Fe3PdTe8 (C2/m)

Fe3PdTe8 was modelled from Co3PdTe8 (C2/m) by replacing Co by Fe.

VASP relaxed the cell in PBEsol, with PBE PAW potentials (Fe, Pd, Te), a 450 eV cutoff, Gaussian smearing of 0.1 eV. That geometry also served for MS-B86bl (VASP). A copy was also relaxed with the machine-learned potential MACE-MPA-0.

Computing times, on virtual CPUs of a shared Intel Xeon server
Method | k-points | One run
PBEsol (VASP) | 6×6×5 | not given
MS-B86bl (VASP) | 6×6×5 | not given
MACE-MPA-0 | n/a | under 1 s on 1 CPU
PBEsol+DMFT (w2dynamics) | 6×6×6 | 12 min on 16 CPUs
One run is the wall time to compute the 12-atom cell from scratch, at fixed geometry with those k-points, plus any analysis of its bands, orbitals and charges, which differs between methods. DMFT's k-points and times are for primitive cells, which can have fewer atoms, and one run covers its bands and all the iterations of its loop.

MS-B86bl is a meta-GGA “made simple”, meant for molecules on metals. Bulk Fe3PdTe8 was computed with parallel spins. At its relaxed geometry under PBEsol, one antiparallel start ends within 15 meV per magnetic atom, so the true order is left open.

{"space_group": "C2/m (No. 12)", "abc_angstrom": [10.947, 7.537, 8.504], "angles": [90, 129.8, 90], "sites": [["Fe", "2a", 0, 0, 0], ["Fe", "4f", 0.25, 0.25, 0.5], ["Pd", "2b", 0, 0.5, 0], ["Te", "4i", 0.0451, 0, 0.3362], ["Te", "4i", 0.5501, 0, 0.3517], ["Te", "8j", 0.2136, 0.2384, 0.175]]}

Formation energy (eV/atom): PBEsol gives −0.169, MACE-MPA-0 gives −0.163
Spin moment per atom (μB): PBEsol gives 0.19, MS-B86bl gives 0.27
Volume per atom (Å³): PBEsol gives 22.46, MACE-MPA-0 gives 24.87
Bulk modulus (GPa): MACE-MPA-0 gives 35

It has no band gap in PBEsol, and the states at the Fermi level are mainly Fe d. r2SCAN in the program GPAW has no result, as it didn't converge within the allowed steps. The hybrid HSE06 in the program VASP has no result, as it failed a test of convergence. Dynamical mean-field theory (PBEsol+DMFT in w2dynamics; U = 6.6 eV and J = 0.82 eV on Fe d; U = 5.1 eV and J = 0.7 eV on Pd d; a static U of 2 eV on Te p) describes the paramagnet at 600 K. Such results depend on U and J, and some true Mott insulators stay metals. The paramagnet is a Fermi liquid. It has a mass enhancement of 1.8 and unscreened d moments of up to 0.9 μB.

At 0 K, MACE-MPA-0 finds no imaginary vibration in a supercell of 48 atoms.